Relaxed structures: Mg2CdZnTe4

In Mg2CdZnTe4, one Cd atom in 4 was replaced by Al, Cu or In. All runs used one cell of 32 atoms, in which the atoms and the lattice relaxed.

Mg2CdZnTe4 (Amm2), relaxed in r2SCAN+D4:
{"group": "Amm2", "cell": {"a": 4.5, "b": 9.031, "c": 12.762}, "sites": [["Cd", "2a", 0, 0, 0.9986], ["Mg", "4e", 0.5, 0.2477, 0.75], ["Te", "2b", 0.5, 0, 0.1289], ["Te", "2b", 0.5, 0, 0.6173], ["Te", "4d", 0, 0.2394, 0.3775], ["Zn", "2a", 0, 0, 0.5002]]}

Al substituting for Cd in Mg2CdZnTe4 (Amm2), 1 in 4, relaxed in r2SCAN:
{"group": "Imm2", "cell": {"a": 9.194, "b": 17.974, "c": 12.643}, "sites": [["Al", "2a", 0, 0, 0.9903], ["Cd", "2b", 0, 0.5, 0.9972], ["Cd", "4d", 0, 0.2519, 0.9937], ["Mg", "8e", 0.2466, 0.1251, 0.752], ["Mg", "8e", 0.2494, 0.377, 0.7467], ["Te", "4c", 0.2381, 0, 0.3791], ["Te", "4c", 0.2465, 0.5, 0.3869], ["Te", "4d", 0, 0.1181, 0.1183], ["Te", "4d", 0, 0.1246, 0.6209], ["Te", "4d", 0, 0.3743, 0.6196], ["Te", "4d", 0, 0.375, 0.1327], ["Te", "8e", 0.2365, 0.2481, 0.3773], ["Zn", "2a", 0, 0, 0.5013], ["Zn", "2b", 0, 0.5, 0.5012], ["Zn", "4d", 0, 0.2492, 0.5016]]}

Al substituting for Cd in Mg2CdZnTe4 (Amm2), 1 in 4, relaxed in PBEsol:
{"group": "Imm2", "cell": {"a": 9.122, "b": 17.829, "c": 12.605}, "sites": [["Al", "2a", 0, 0, 0.0099], ["Cd", "2b", 0, 0.5, 0.0024], ["Cd", "4d", 0, 0.2517, 0.0063], ["Mg", "8e", 0.2461, 0.1253, 0.2484], ["Mg", "8e", 0.2489, 0.377, 0.2529], ["Te", "4c", 0.2384, 0, 0.6197], ["Te", "4c", 0.2446, 0.5, 0.613], ["Te", "4d", 0, 0.1187, 0.8817], ["Te", "4d", 0, 0.1246, 0.3805], ["Te", "4d", 0, 0.3742, 0.3816], ["Te", "4d", 0, 0.3747, 0.8684], ["Te", "8e", 0.2367, 0.2482, 0.6217], ["Zn", "2a", 0, 0, 0.4988], ["Zn", "2b", 0, 0.5, 0.4972], ["Zn", "4d", 0, 0.2492, 0.4987]]}

Al substituting for Cd in Mg2CdZnTe4 (Amm2), 1 in 4, relaxed in r2SCAN+D4:
{"group": "Imm2", "cell": {"a": 9.165, "b": 17.897, "c": 12.58}, "sites": [["Al", "2a", 0, 0, 0.99], ["Cd", "2b", 0, 0.5, 0.9968], ["Cd", "4d", 0, 0.2521, 0.9934], ["Mg", "8e", 0.2465, 0.1251, 0.7521], ["Mg", "8e", 0.2496, 0.377, 0.7465], ["Te", "4c", 0.2379, 0, 0.3791], ["Te", "4c", 0.246, 0.5, 0.3871], ["Te", "4d", 0, 0.1182, 0.1182], ["Te", "4d", 0, 0.1246, 0.6212], ["Te", "4d", 0, 0.3743, 0.6198], ["Te", "4d", 0, 0.375, 0.1329], ["Te", "8e", 0.2362, 0.248, 0.3772], ["Zn", "2a", 0, 0, 0.5015], ["Zn", "2b", 0, 0.5, 0.5014], ["Zn", "4d", 0, 0.2492, 0.5019]]}

Al substituting for Cd in Mg2CdZnTe4 (Amm2), 1 in 4, relaxed in HSE06:
{"group": "Imm2", "cell": {"a": 9.181, "b": 18.047, "c": 12.681}, "sites": [["Al", "2a", 0, 0, 0.9901], ["Cd", "2b", 0, 0.5, 0.9983], ["Cd", "4d", 0, 0.2514, 0.9943], ["Mg", "8e", 0.2466, 0.1252, 0.752], ["Mg", "8e", 0.2491, 0.377, 0.747], ["Te", "4c", 0.2392, 0, 0.3786], ["Te", "4c", 0.2464, 0.5, 0.3859], ["Te", "4d", 0, 0.1178, 0.1182], ["Te", "4d", 0, 0.1246, 0.6212], ["Te", "4d", 0, 0.3741, 0.6198], ["Te", "4d", 0, 0.3746, 0.1319], ["Te", "8e", 0.2374, 0.2481, 0.3767], ["Zn", "2a", 0, 0, 0.5021], ["Zn", "2b", 0, 0.5, 0.5029], ["Zn", "4d", 0, 0.2491, 0.5021]]}

Cu substituting for Cd in Mg2CdZnTe4 (Amm2), 1 in 4, spin-polarized, relaxed in r2SCAN:
{"group": "Imm2", "cell": {"a": 8.976, "b": 17.881, "c": 12.826}, "sites": [["Cd", "2b", 0, 0.5, 0.9996], ["Cd", "4d", 0, 0.2475, 0.9997], ["Cu", "2a", 0, 0, 0.0029], ["Mg", "8e", 0.2456, 0.123, 0.2467], ["Mg", "8e", 0.2487, 0.1239, 0.7534], ["Te", "4c", 0.2399, 0, 0.6222], ["Te", "4c", 0.2448, 0, 0.1135], ["Te", "4d", 0, 0.115, 0.8809], ["Te", "4d", 0, 0.1249, 0.3822], ["Te", "4d", 0, 0.3741, 0.8683], ["Te", "4d", 0, 0.3749, 0.3839], ["Te", "8e", 0.2395, 0.2489, 0.6233], ["Zn", "2a", 0, 0, 0.4994], ["Zn", "2b", 0, 0.5, 0.5027], ["Zn", "4d", 0, 0.2497, 0.5002]]}

Cu substituting for Cd in Mg2CdZnTe4 (Amm2), 1 in 4, spin-polarized, relaxed in PBEsol (doubtful):
{"group": "Imm2", "cell": {"a": 8.906, "b": 17.75, "c": 12.747}, "sites": [["Cd", "2b", 0, 0.5, 0.9999], ["Cd", "4d", 0, 0.2477, 0.0012], ["Cu", "2a", 0, 0, 0.9967], ["Mg", "8e", 0.245, 0.1225, 0.7538], ["Mg", "8e", 0.2482, 0.1243, 0.2461], ["Te", "4c", 0.2397, 0, 0.3782], ["Te", "4c", 0.2437, 0, 0.8886], ["Te", "4d", 0, 0.1148, 0.1171], ["Te", "4d", 0, 0.1249, 0.6167], ["Te", "4d", 0, 0.3744, 0.1311], ["Te", "4d", 0, 0.3751, 0.6149], ["Te", "8e", 0.2398, 0.249, 0.3779], ["Zn", "2a", 0, 0, 0.5006], ["Zn", "2b", 0, 0.5, 0.4964], ["Zn", "4d", 0, 0.2498, 0.5]]}

Cu substituting for Cd in Mg2CdZnTe4 (Amm2), 1 in 4, spin-polarized, relaxed in r2SCAN+D4:
{"group": "Imm2", "cell": {"a": 8.938, "b": 17.803, "c": 12.779}, "sites": [["Cd", "2b", 0, 0.5, 0.9996], ["Cd", "4d", 0, 0.2475, 0.9996], ["Cu", "2a", 0, 0, 0.0033], ["Mg", "8e", 0.2454, 0.123, 0.2467], ["Mg", "8e", 0.2488, 0.124, 0.7535], ["Te", "4c", 0.2398, 0, 0.6223], ["Te", "4c", 0.2449, 0, 0.1135], ["Te", "4d", 0, 0.1149, 0.881], ["Te", "4d", 0, 0.1249, 0.3822], ["Te", "4d", 0, 0.3741, 0.8681], ["Te", "4d", 0, 0.375, 0.3839], ["Te", "8e", 0.2395, 0.2489, 0.6233], ["Zn", "2a", 0, 0, 0.4993], ["Zn", "2b", 0, 0.5, 0.5027], ["Zn", "4d", 0, 0.2497, 0.5001]]}

Cu substituting for Cd in Mg2CdZnTe4 (Amm2), 1 in 4, spin-polarized, relaxed in HSE06:
{"group": "Imm2", "cell": {"a": 8.973, "b": 17.882, "c": 12.89}, "sites": [["Cd", "2b", 0, 0.5, 0.0006], ["Cd", "4d", 0, 0.2469, 0], ["Cu", "2a", 0, 0, 0.9963], ["Mg", "8e", 0.2462, 0.1232, 0.7526], ["Mg", "8e", 0.2487, 0.124, 0.2474], ["Te", "4c", 0.2406, 0, 0.3778], ["Te", "4c", 0.2458, 0, 0.8849], ["Te", "4d", 0, 0.1149, 0.1202], ["Te", "4d", 0, 0.1249, 0.6183], ["Te", "4d", 0, 0.3736, 0.1308], ["Te", "4d", 0, 0.3749, 0.6171], ["Te", "8e", 0.2401, 0.2492, 0.3765], ["Zn", "2a", 0, 0, 0.5007], ["Zn", "2b", 0, 0.5, 0.4987], ["Zn", "4d", 0, 0.2498, 0.4999]]}

In substituting for Cd in Mg2CdZnTe4 (Amm2), 1 in 4, relaxed in r2SCAN:
{"group": "Imm2", "cell": {"a": 9.169, "b": 18.088, "c": 12.789}, "sites": [["Cd", "2b", 0, 0.5, 0.003], ["Cd", "4d", 0, 0.2481, 0.004], ["In", "2a", 0, 0, 0.0149], ["Mg", "8e", 0.2478, 0.3742, 0.7523], ["Mg", "8e", 0.2489, 0.3747, 0.248], ["Te", "4c", 0.2208, 0.5, 0.6264], ["Te", "4c", 0.238, 0, 0.6209], ["Te", "4d", 0, 0.1247, 0.8695], ["Te", "4d", 0, 0.1249, 0.38], ["Te", "4d", 0, 0.3736, 0.8754], ["Te", "4d", 0, 0.3745, 0.3785], ["Te", "8e", 0.2377, 0.2509, 0.6213], ["Zn", "2a", 0, 0, 0.4979], ["Zn", "2b", 0, 0.5, 0.4925], ["Zn", "4d", 0, 0.2501, 0.4979]]}

In substituting for Cd in Mg2CdZnTe4 (Amm2), 1 in 4, relaxed in PBEsol:
{"group": "Imm2", "cell": {"a": 9.086, "b": 17.96, "c": 12.737}, "sites": [["Cd", "2b", 0, 0.5, 0.0029], ["Cd", "4d", 0, 0.2482, 0.0039], ["In", "2a", 0, 0, 0.015], ["Mg", "8e", 0.2484, 0.3747, 0.2479], ["Mg", "8e", 0.2485, 0.3741, 0.7524], ["Te", "4c", 0.2203, 0.5, 0.6256], ["Te", "4c", 0.2381, 0, 0.6201], ["Te", "4d", 0, 0.1248, 0.8706], ["Te", "4d", 0, 0.1249, 0.3815], ["Te", "4d", 0, 0.3737, 0.8762], ["Te", "4d", 0, 0.3742, 0.3796], ["Te", "8e", 0.2377, 0.2509, 0.6204], ["Zn", "2a", 0, 0, 0.4979], ["Zn", "2b", 0, 0.5, 0.4909], ["Zn", "4d", 0, 0.25, 0.4979]]}

In substituting for Cd in Mg2CdZnTe4 (Amm2), 1 in 4, relaxed in r2SCAN+D4:
{"group": "Imm2", "cell": {"a": 9.134, "b": 18.01, "c": 12.735}, "sites": [["Cd", "2b", 0, 0.5, 0.9969], ["Cd", "4d", 0, 0.2478, 0.9956], ["In", "2a", 0, 0, 0.9841], ["Mg", "8e", 0.2477, 0.3742, 0.2476], ["Mg", "8e", 0.2489, 0.3748, 0.752], ["Te", "4c", 0.2199, 0.5, 0.3735], ["Te", "4c", 0.2378, 0, 0.3792], ["Te", "4d", 0, 0.1244, 0.1304], ["Te", "4d", 0, 0.1249, 0.6202], ["Te", "4d", 0, 0.3734, 0.1244], ["Te", "4d", 0, 0.3744, 0.6218], ["Te", "8e", 0.2374, 0.2509, 0.3787], ["Zn", "2a", 0, 0, 0.5024], ["Zn", "2b", 0, 0.5, 0.5085], ["Zn", "4d", 0, 0.25, 0.5024]]}

In substituting for Cd in Mg2CdZnTe4 (Amm2), 1 in 4, relaxed in HSE06:
{"group": "Imm2", "cell": {"a": 9.167, "b": 18.111, "c": 12.829}, "sites": [["Cd", "2b", 0, 0.5, 0.9976], ["Cd", "4d", 0, 0.2477, 0.9967], ["In", "2a", 0, 0, 0.9856], ["Mg", "8e", 0.2473, 0.3742, 0.2475], ["Mg", "8e", 0.2488, 0.3746, 0.7523], ["Te", "4c", 0.221, 0.5, 0.3725], ["Te", "4c", 0.2391, 0, 0.3788], ["Te", "4d", 0, 0.1248, 0.1314], ["Te", "4d", 0, 0.125, 0.6203], ["Te", "4d", 0, 0.3735, 0.1242], ["Te", "4d", 0, 0.3745, 0.622], ["Te", "8e", 0.2388, 0.2511, 0.3784], ["Zn", "2a", 0, 0, 0.5018], ["Zn", "2b", 0, 0.5, 0.5072], ["Zn", "4d", 0, 0.2501, 0.5017]]}
